Relaxed structures: ZrO2

One point defect at a time was put into ZrO2: O vacancy; Zr vacancy; Li interstitial. The perfect cell has 24 atoms. Its lattice was held, and the atoms relaxed.

A neutral O vacancy in ZrO2 (P42/nmc), 24-atom cell, relaxed in LDA (Quantum ESPRESSO):
23
Lattice="0 7.1184 0 -7.1184 0 0 3.5592 3.5592 5.1131" pbc="T T T"
Zr -3.559 0.027 0.02
Zr -3.559 3.532 0.02
O -3.559 5.339 0.986
O -3.559 1.78 1.067
O 0 1.78 1.081
O 0 5.339 1.068
O -5.353 3.57 1.501
O -1.766 3.57 1.501
O -5.353 7.107 1.501
O -1.766 7.107 1.501
Zr -1.763 5.339 2.532
Zr 1.763 5.339 2.532
Zr -1.731 8.898 2.581
Zr 1.731 8.898 2.581
O -3.559 5.339 3.607
O 0 5.339 3.619
O -3.559 8.898 3.62
O -1.753 3.483 4.054
O 1.753 3.483 4.054
O -1.753 7.195 4.054
O 1.753 7.195 4.054
Zr -3.559 7.14 5.1
Zr -3.559 10.656 5.1

A neutral Zr vacancy in ZrO2 (P42/nmc), 24-atom cell, spin-polarized, relaxed in LDA (Quantum ESPRESSO):
{"group": "I-4m2", "cell": {"a": 7.118, "c": 10.226}, "sites": [["O", "8i", 0, 0.2195, 0.391], ["O", "8i", 0, 0.2253, 0.8832], ["O", "8i", 0, 0.2564, 0.1259], ["O", "8i", 0, 0.2713, 0.6333], ["Zr", "2d", 0, 0.5, 0.75], ["Zr", "4e", 0, 0, 0.2556], ["Zr", "8g", 0.2492, 0.2492, 0.5]]}

A neutral Li interstitial in ZrO2 (P42/nmc), 24-atom cell, spin-polarized, relaxed in LDA (Quantum ESPRESSO):
{"group": "I-4m2", "cell": {"a": 7.118, "c": 10.226}, "sites": [["Li", "2b", 0, 0, 0.5], ["O", "8i", 0, 0.217, 0.3962], ["O", "8i", 0, 0.2242, 0.8913], ["O", "8i", 0, 0.2643, 0.6415], ["O", "8i", 0, 0.2663, 0.1414], ["Zr", "2c", 0, 0.5, 0.25], ["Zr", "2d", 0, 0.5, 0.75], ["Zr", "4e", 0, 0, 0.2449], ["Zr", "8g", 0.2441, 0.2441, 0]]}
